Crystal record: Ca2Sn2SeS3 (I4/mmm)

This crystal was derived from CaSnS2 (P4/mmm) by replacing 25% of the S by Se in an ordered pattern.

How was it computed?
r2SCAN: meta-GGA DFT (VASP), gave the structure
PBEsol: plane-wave DFT (VASP), relaxed for itself
PET-MAD-S 1.6+D3(BJ): machine-learned potential, relaxed for itself

Computing times, on virtual CPUs of a shared Intel Xeon server
Method | k-points | One run
r2SCAN (VASP) | 5×5×5 | not given
PBEsol (VASP) | 5×5×5 | not given
MS2 (GPAW) | 5×5×5 | 9.5 min on 2 CPUs
B3PW91 (VASP) | 3×3×3 | not given
HSE06 (VASP) | 3×3×3 | not given
PET-MAD-S 1.6+D3(BJ) | n/a | under 1 s on 1 CPU
One run is the wall time to compute the 8-atom cell from scratch, at fixed geometry with those k-points, plus any analysis of its bands, orbitals and charges, which differs between methods. Semilocal runs correct the energies, forces and stresses of B3PW91 (VASP) and HSE06 (VASP) for a coarse k-mesh, and a single run's time leaves them out.

The formation energy's elemental references include the S8 molecule.

Where are the atoms?
data_Ca2Sn2SeS3
_symmetry_space_group_name_H-M 'I4/mmm'
_symmetry_Int_Tables_number 139
_cell_length_a 5.826
_cell_length_b 5.826
_cell_length_c 11.642
_cell_angle_alpha 90
_cell_angle_beta 90
_cell_angle_gamma 90
loop_
_atom_site_label
_atom_site_fract_x
_atom_site_fract_y
_atom_site_fract_z
Se1 0 0 0
S1 0 0 0.5
S2 0 0.5 0.25
Ca1 0 0 0.2563
Sn1 0 0.5 0

What does the calculation predict?
Formation energy (eV/atom): r2SCAN gives −1.410, PBEsol gives −1.308, PET-MAD-S 1.6+D3(BJ) gives −1.485
Volume per atom (Å³): r2SCAN gives 24.69, PBEsol gives 23.90, PET-MAD-S 1.6+D3(BJ) gives 24.36
Bulk modulus (GPa): r2SCAN gives 58, PBEsol gives 60, PET-MAD-S 1.6+D3(BJ) gives 59
Shear modulus (GPa): r2SCAN gives 33, PBEsol gives 32, PET-MAD-S 1.6+D3(BJ) gives 30
Debye temperature from elasticity (K): r2SCAN gives 321, PBEsol gives 315, PET-MAD-S 1.6+D3(BJ) gives 308

It has no band gap in r2SCAN. It has none in HSE06 either.

What is known of its stability?
At 0 K, PBEsol finds a vibration that is very soft or unstable. Its r2SCAN energy of mixing from CaSnS2 and CaSnSe2 in the P4/mmm structure is +4 meV/atom.